Computed properties of LaCuIn (P63/mmc)

This crystal was built from ScCuIn (P63/mmc) by replacing Sc by La.

How was it computed?
We optimised the atoms and lattice with plane-wave PBEsol in our DFT code, keeping the symmetry. For comparison we relaxed it with the hybrid HSE06 (our DFT code).

Computing times, on virtual CPUs of a shared AMD EPYC server
Method | k-points | One run
PBEsol (our DFT code) | 10×10×7 | 32 s on 1 CPU
r2SCAN (our DFT code) | 10×10×7 | 32 s on 1 CPU
SCAN+rVV10 (VASP) | 10×10×7 | not given
HSE06 (our DFT code) | 8×8×6 | 39 s on 8 CPUs
One run is the wall time to compute the 6-atom cell from scratch, at fixed geometry with those k-points, plus any analysis of its bands, orbitals and charges, which differs between methods.

A machine-learned potential finds that this structure, once disturbed, distorts and gains at least 47 meV per atom. The plasma energy is the unscreened one, from the bands' slopes on the Fermi surface, which was sampled on a fine grid of its own, and not on the k-mesh. It is not the plasmon's energy, which is shifted by transitions between bands. Among metals that have been measured, Drude fits to optical data mostly come within 10% of such values for simple and noble metals. They are up to about 40% lower for transition metals and their compounds, and lower still for strongly correlated ones. The mean over directions is a root mean square. The product ρλ of resistivity and mean free path follows from the Fermi surface alone, which was sampled on a fine grid of its own, and not on the k-mesh. It assumes one mean free path λ for all electrons, and gives neither ρ nor λ by itself. The smaller it is, the less resistivity a thin film's or wire's surfaces add. As a guide to real films it is rough: among metals that have been measured, fits to resistivity against thickness match it for some, and are larger for most, at times tenfold. The mean over directions is a harmonic one, and can be far from the value in any one direction: here the values in the basal plane and along c differ by a factor of up to 2.2. HSE06 tends to make a metal's bands too wide and its moments too large, so a GGA is often nearer to measurement.

What does the calculation predict?
Formation energy (eV/atom): PBEsol gives −0.324, HSE06 gives −0.409
Volume per atom (Å³): PBEsol gives 23.06, HSE06 gives 25.05
Drude plasma energy (mean over directions), in eV: PBEsol gives 4.59
Resistivity times mean free path, ρλ (mean over directions), in 10⁻¹⁶ Ω m²: PBEsol gives 11.5

It has no band gap in PBEsol, and the states at the Fermi level are mainly La d and In p. It has none in HSE06 either.

What has been measured?
A sample of this composition has been made, with a cell that fits P-62m (quoted by Dominyuk et al., 2020).

What is known of its stability?
At 0 K, PBEsol finds no imaginary vibration at the zone centre, though the machine-learned potential MACE-MPA-0 finds it unstable, with imaginary vibration at the zone centre (down to 27i cm⁻¹).

Where are the atoms?
The crystal is hexagonal (P63/mmc). Its primitive cell in POSCAR format:
LaCuIn
1.0
4.7424 0 0
-2.3712 4.107 0
0 0 7.104
La Cu In
2 2 2
Direct
0 0 0
0 0 0.5
0.3333 0.6667 0.25
0.6667 0.3333 0.75
0.3333 0.6667 0.75
0.6667 0.3333 0.25